Computed properties of Al2Ga4P3As3 (P1)

This crystal was built from Ga2PAs (R3m; itself made from GaAs by substitution) by replacing 33.3% of the Ga by In in an ordered pattern, then replacing In by Al.

Structure relaxed by PBEsol in a DFT program. Relaxed separately: the machine-learned potential PET-OMat-S and r2SCAN.

Computing times, on virtual CPUs of a shared Intel Xeon (Granite Rapids) server
Method | k-points | One run
PBEsol | 4×4×4 | 2.8 min on 1 CPU
r2SCAN | 4×4×4 | 84 s on 2 CPUs
PET-OMat-S | n/a | under 1 s on 1 CPU
One run is the wall time to compute the 12-atom cell from scratch, at fixed geometry with those k-points, plus any analysis of its bands, orbitals and charges, which differs between methods.

The formation energy's elemental references include orthorhombic P.

Band gap (eV): PBEsol gives 1.29, r2SCAN gives 1.73
Formation energy (eV/atom): PBEsol gives −0.399, PET-OMat-S gives −0.425
Volume per atom (Å³): PBEsol gives 21.44, PET-OMat-S gives 22.24, r2SCAN gives 21.55
Bulk modulus (GPa): PBEsol gives 78, PET-OMat-S gives 69, r2SCAN gives 81

In PBEsol the gap is nearly direct in this ordered cell; the valence edge is mainly As p.

At 0 K, PBEsol finds no imaginary vibration at the zone centre.

The crystal is triclinic (P1). Its primitive cell in extended XYZ format, in Å:
12
Lattice="0 -2.2675 6.4186 -0.0002 -6.8037 -0.0004 5.8919 -3.4017 -0.0001" pbc="T T T"
P 0.001 -4.539 5.615
P 3.923 -4.534 5.615
P 1.97 -7.935 5.628
Al 5.889 -5.669 6.368
Al 1.963 -7.934 3.265
Ga 3.934 -9.073 6.372
Ga 1.963 -5.668 6.373
Ga 0.001 -4.539 3.256
Ga 3.925 -4.535 3.255
As 5.889 -10.207 2.399
As 3.93 -6.804 2.402
As 1.963 -3.4 2.403